Relaxed structures: AgMg

In AgMg, every Mg atom was replaced by Li, Sc, Zn or La. Each began in the structure of AgMg, and the atoms and the lattice relaxed within its symmetry.

AgLi (Pm-3m), relaxed in PBE (GPAW):
{"group": "Pm-3m", "cell": {"a": 3.184}, "sites": [["Ag", "1a", 0, 0, 0], ["Li", "1b", 0.5, 0.5, 0.5]]}

AgLi (Pm-3m), held on the lattice of AgMg, relaxed in PBE (GPAW):
{"group": "Pm-3m", "cell": {"a": 3.333}, "sites": [["Ag", "1a", 0, 0, 0], ["Li", "1b", 0.5, 0.5, 0.5]]}

AgLi (Pm-3m), held on the lattice of AgMg, relaxed in PBEsol (VASP):
{"group": "Pm-3m", "cell": {"a": 3.283}, "sites": [["Ag", "1a", 0, 0, 0], ["Li", "1b", 0.5, 0.5, 0.5]]}
